Relaxed structures: Ir2Si

In Ir2Si, one Si atom in 8 was replaced by Li, Cu or Zn. All runs used one cell of 24 atoms, in which the atoms and the lattice relaxed.

Li substituting for Si in Ir2Si (Pnma), 1 in 8, relaxed in r2SCAN:
24
Lattice="-5.2393 3.9916 0.0079 5.2393 3.9916 -0.0079 0.0115 -3.9916 -7.6475" pbc="T T T"
Ir -1.766 0.998 -7.144
Ir 3.481 0.998 -7.097
Si -4.127 0.998 -6.83
Si 1.058 0.998 -6.819
Ir -0.15 -0.975 -6.068
Ir -0.15 2.971 -6.068
Ir -2.747 3.027 -5.427
Ir 2.492 2.96 -5.435
Li -1.577 0.998 -4.603
Si 3.67 0.998 -4.569
Ir 0.866 4.989 -4.414
Ir 0.902 0.998 -4.336
Ir -0.832 -1.008 -3.239
Ir -0.832 3.004 -3.239
Si -3.612 2.964 -3.115
Si 1.628 3.024 -3.123
Ir -2.502 0.998 -2.226
Ir 2.725 0.998 -2.241
Ir 0.132 4.989 -1.567
Ir 0.116 0.998 -1.548
Si -1.067 2.997 -0.771
Si 4.172 2.991 -0.779
Ir -3.49 2.983 -0.552
Ir 1.749 3.004 -0.56

Li substituting for Si in Ir2Si (Pnma), 1 in 8, relaxed in PBEsol:
24
Lattice="-5.2196 3.9863 0.0087 5.2196 3.9863 -0.0087 0.0127 -3.9863 -7.6218" pbc="T T T"
Ir -1.761 0.997 -7.116
Ir 3.477 0.997 -7.078
Si -4.132 0.997 -6.814
Si 1.048 0.997 -6.803
Ir -0.151 -0.971 -6.034
Ir -0.151 2.964 -6.034
Ir -2.737 3.021 -5.417
Ir 2.482 2.958 -5.425
Li -1.579 0.997 -4.589
Si 3.644 0.997 -4.552
Ir 0.863 4.983 -4.397
Ir 0.898 0.997 -4.318
Ir -0.831 -1.002 -3.234
Ir -0.831 2.995 -3.234
Si -3.589 2.96 -3.1
Si 1.63 3.02 -3.109
Ir -2.486 0.997 -2.211
Ir 2.72 0.997 -2.221
Ir 0.121 0.997 -1.558
Ir 0.134 4.983 -1.578
Si -1.05 2.994 -0.766
Si 4.17 2.985 -0.774
Ir 1.741 3.001 -0.555
Ir -3.479 2.978 -0.546

Cu substituting for Si in Ir2Si (Pnma), 1 in 8, relaxed in r2SCAN:
24
Lattice="-5.2561 3.9981 0.0037 5.2561 3.9981 -0.0037 0.0053 -3.9981 -7.6627" pbc="T T T"
Ir -1.767 1 -7.169
Ir 3.48 1 -7.114
Si -4.151 1 -6.865
Si 1.059 1 -6.84
Ir -0.154 -0.989 -6.097
Ir -0.154 2.988 -6.097
Ir 2.485 -0.936 -5.438
Ir 2.485 2.935 -5.438
Cu -1.633 1 -4.627
Si 3.682 1 -4.57
Ir 0.851 4.998 -4.43
Ir 0.895 1 -4.329
Ir -0.821 -1.006 -3.234
Ir -0.821 3.005 -3.234
Si -3.64 2.976 -3.102
Si 1.616 3.022 -3.106
Ir -2.503 1 -2.238
Ir 2.743 1 -2.25
Ir 0.139 4.998 -1.569
Ir 0.122 1 -1.538
Si -1.065 3.005 -0.775
Si 4.191 2.992 -0.779
Ir -3.488 2.988 -0.556
Ir 1.768 3.009 -0.56

Cu substituting for Si in Ir2Si (Pnma), 1 in 8, relaxed in PBEsol:
24
Lattice="-5.2348 3.9936 0.0035 5.2348 3.9936 -0.0035 0.005 -3.9936 -7.6366" pbc="T T T"
Ir -1.763 0.998 -7.142
Ir 3.473 0.998 -7.093
Si -4.156 0.998 -6.847
Si 1.045 0.998 -6.825
Ir -0.156 -0.984 -6.062
Ir -0.156 2.981 -6.062
Ir 2.473 -0.937 -5.428
Ir 2.473 2.934 -5.428
Cu -1.633 0.998 -4.61
Si 3.657 0.998 -4.555
Ir 0.849 4.992 -4.412
Ir 0.89 0.998 -4.314
Ir -0.822 -1.002 -3.23
Ir -0.822 2.998 -3.23
Si -3.617 2.971 -3.088
Si 1.618 3.019 -3.092
Ir -2.487 0.998 -2.222
Ir 2.736 0.998 -2.23
Ir 0.141 4.992 -1.578
Ir 0.126 0.998 -1.548
Si -1.047 3.003 -0.77
Si 4.188 2.988 -0.774
Ir -3.475 2.985 -0.551
Ir 1.76 3.006 -0.554

Zn substituting for Si in Ir2Si (Pnma), 1 in 8, relaxed in r2SCAN:
24
Lattice="-5.2722 3.9979 0.0018 5.2722 3.9979 -0.0018 0.0026 -3.9979 -7.6747" pbc="T T T"
Ir -1.793 0.999 -7.192
Ir 3.493 0.999 -7.124
Si -4.173 0.999 -6.881
Si 1.073 0.999 -6.856
Ir -0.149 -0.986 -6.11
Ir -0.149 2.985 -6.11
Ir 2.488 -0.947 -5.441
Ir 2.488 2.946 -5.441
Zn -1.577 0.999 -4.636
Si 3.697 0.999 -4.588
Ir 0.849 4.997 -4.434
Ir 0.926 0.999 -4.35
Ir -0.828 -1.026 -3.231
Ir -0.828 3.025 -3.231
Si -3.672 2.979 -3.099
Si 1.601 3.018 -3.101
Ir 2.75 0.999 -2.252
Ir -2.521 0.999 -2.243
Ir 0.138 4.997 -1.558
Ir 0.118 0.999 -1.544
Si -1.08 3.001 -0.773
Si 4.192 2.995 -0.775
Ir -3.506 2.99 -0.562
Ir 1.767 3.007 -0.564

Zn substituting for Si in Ir2Si (Pnma), 1 in 8, relaxed in PBEsol:
24
Lattice="-5.2487 3.9946 0.0015 5.2487 3.9946 -0.0015 0.0022 -3.9946 -7.6502" pbc="T T T"
Ir -1.786 0.999 -7.168
Ir 3.48 0.999 -7.104
Si -4.175 0.999 -6.864
Si 1.055 0.999 -6.84
Ir -0.152 -0.985 -6.077
Ir -0.152 2.982 -6.077
Ir 2.475 -0.949 -5.433
Ir 2.475 2.946 -5.433
Zn -1.583 0.999 -4.618
Si 3.667 0.999 -4.572
Ir 0.843 4.993 -4.416
Ir 0.92 0.999 -4.336
Ir -0.826 -1.022 -3.225
Ir -0.826 3.02 -3.225
Si -3.643 2.977 -3.089
Si 1.606 3.015 -3.091
Ir -2.503 0.999 -2.227
Ir 2.742 0.999 -2.233
Ir 0.123 0.999 -1.553
Ir 0.141 4.993 -1.568
Si -1.061 2.999 -0.767
Si 4.188 2.992 -0.769
Ir -3.49 2.987 -0.558
Ir 1.758 3.005 -0.56
